Relaxed structures: K2AuBr4

In K2AuBr4, one K atom in 8 was replaced by Ca or Rb. All runs used one cell of 28 atoms, in which the atoms and the lattice relaxed.

K2AuBr4 (P4/mmm), relaxed in r2SCAN+D4:
{"group": "P4/mmm", "cell": {"a": 7.451, "c": 4.223}, "sites": [["Au", "1a", 0, 0, 0], ["Br", "4j", 0.2445, 0.2445, 0], ["K", "2e", 0, 0.5, 0.5]]}

K2AuBr4 (P4/mmm), relaxed in HSE06:
{"group": "P4/mmm", "cell": {"a": 7.546, "c": 4.369}, "sites": [["Au", "1a", 0, 0, 0], ["Br", "4j", 0.2408, 0.2408, 0], ["K", "2e", 0, 0.5, 0.5]]}

K2AuBr4 (P4/mmm), relaxed in HISS:
{"group": "P4/mmm", "cell": {"a": 7.5, "c": 4.329}, "sites": [["Au", "1a", 0, 0, 0], ["Br", "4j", 0.2412, 0.2412, 0], ["K", "2e", 0, 0.5, 0.5]]}

Ca substituting for K in K2AuBr4 (P4/mmm), 1 in 8, relaxed in r2SCAN:
{"group": "Fmmm", "cell": {"a": 14.829, "b": 15.15, "c": 16.729}, "sites": [["Au", "16n", 0.2472, 0, 0.3816], ["Br", "32p", 0.1171, 0.117, 0.3869], ["Br", "32p", 0.131, 0.1231, 0.1267], ["Ca", "4b", 0, 0, 0.5], ["K", "4a", 0, 0, 0], ["K", "8e", 0.25, 0.25, 0], ["K", "8f", 0.25, 0.25, 0.25], ["K", "8i", 0, 0, 0.2475]]}

Ca substituting for K in K2AuBr4 (P4/mmm), 1 in 8, relaxed in PBEsol:
{"group": "Fmmm", "cell": {"a": 14.598, "b": 14.944, "c": 16.702}, "sites": [["Au", "16n", 0.2474, 0, 0.3824], ["Br", "32p", 0.1161, 0.1172, 0.3878], ["Br", "32p", 0.1303, 0.1237, 0.1266], ["Ca", "4b", 0, 0, 0.5], ["K", "4a", 0, 0, 0], ["K", "8e", 0.25, 0.25, 0], ["K", "8f", 0.25, 0.25, 0.25], ["K", "8i", 0, 0, 0.248]]}

Ca substituting for K in K2AuBr4 (P4/mmm), 1 in 8, relaxed in r2SCAN+D4:
{"group": "Fmmm", "cell": {"a": 14.737, "b": 15.05, "c": 16.546}, "sites": [["Au", "16n", 0.2477, 0, 0.3811], ["Br", "32p", 0.1168, 0.1176, 0.3861], ["Br", "32p", 0.13, 0.1239, 0.1266], ["Ca", "4b", 0, 0, 0.5], ["K", "4a", 0, 0, 0], ["K", "8e", 0.25, 0.25, 0], ["K", "8f", 0.25, 0.25, 0.25], ["K", "8i", 0, 0, 0.2471]]}

Ca substituting for K in K2AuBr4 (P4/mmm), 1 in 8, relaxed in HSE06:
{"group": "Fmmm", "cell": {"a": 14.869, "b": 15.306, "c": 17.115}, "sites": [["Au", "16n", 0.2458, 0, 0.381], ["Br", "32p", 0.1161, 0.1151, 0.3886], ["Br", "32p", 0.1333, 0.1219, 0.1275], ["Ca", "4b", 0, 0, 0.5], ["K", "4a", 0, 0, 0], ["K", "8e", 0.25, 0.25, 0], ["K", "8f", 0.25, 0.25, 0.25], ["K", "8i", 0, 0, 0.2478]]}

Rb substituting for K in K2AuBr4 (P4/mmm), 1 in 8, relaxed in r2SCAN:
{"group": "Fmmm", "cell": {"a": 14.98, "b": 15.11, "c": 17.206}, "sites": [["Au", "16m", 0, 0.2485, 0.3736], ["Br", "32p", 0.1216, 0.1279, 0.3755], ["Br", "32p", 0.1224, 0.1314, 0.128], ["K", "4b", 0, 0, 0.5], ["K", "8e", 0.25, 0.25, 0], ["K", "8f", 0.25, 0.25, 0.25], ["K", "8i", 0, 0, 0.2508], ["Rb", "4a", 0, 0, 0]]}

Rb substituting for K in K2AuBr4 (P4/mmm), 1 in 8, relaxed in PBEsol:
{"group": "Fmmm", "cell": {"a": 14.721, "b": 14.87, "c": 17.221}, "sites": [["Au", "16m", 0, 0.2486, 0.3736], ["Br", "32p", 0.1226, 0.127, 0.3754], ["Br", "32p", 0.1234, 0.1305, 0.1278], ["K", "4b", 0, 0, 0.5], ["K", "8e", 0.25, 0.25, 0], ["K", "8f", 0.25, 0.25, 0.25], ["K", "8i", 0, 0, 0.2507], ["Rb", "4a", 0, 0, 0]]}

Rb substituting for K in K2AuBr4 (P4/mmm), 1 in 8, relaxed in r2SCAN+D4:
{"group": "Fmmm", "cell": {"a": 14.883, "b": 15.001, "c": 17.026}, "sites": [["Au", "16m", 0, 0.2486, 0.3736], ["Br", "32p", 0.1223, 0.1271, 0.3755], ["Br", "32p", 0.1231, 0.1306, 0.128], ["K", "4b", 0, 0, 0.5], ["K", "8e", 0.25, 0.25, 0], ["K", "8f", 0.25, 0.25, 0.25], ["K", "8i", 0, 0, 0.2507], ["Rb", "4a", 0, 0, 0]]}

Rb substituting for K in K2AuBr4 (P4/mmm), 1 in 8, relaxed in HSE06:
{"group": "Fmmm", "cell": {"a": 15.046, "b": 15.232, "c": 17.606}, "sites": [["Au", "16m", 0, 0.2481, 0.3742], ["Br", "32p", 0.1207, 0.1287, 0.3757], ["Br", "32p", 0.1214, 0.1331, 0.1277], ["K", "4b", 0, 0, 0.5], ["K", "8e", 0.25, 0.25, 0], ["K", "8f", 0.25, 0.25, 0.25], ["K", "8i", 0, 0, 0.2508], ["Rb", "4a", 0, 0, 0]]}

Rb substituting for K in K2AuBr4 (P4/mmm), 1 in 8, relaxed in HISS:
{"group": "Fmmm", "cell": {"a": 14.951, "b": 15.13, "c": 17.44}, "sites": [["Au", "16m", 0, 0.2482, 0.3739], ["Br", "32p", 0.1209, 0.1286, 0.3755], ["Br", "32p", 0.1216, 0.1327, 0.1277], ["K", "4b", 0, 0, 0.5], ["K", "8e", 0.25, 0.25, 0], ["K", "8f", 0.25, 0.25, 0.25], ["K", "8i", 0, 0, 0.2507], ["Rb", "4a", 0, 0, 0]]}
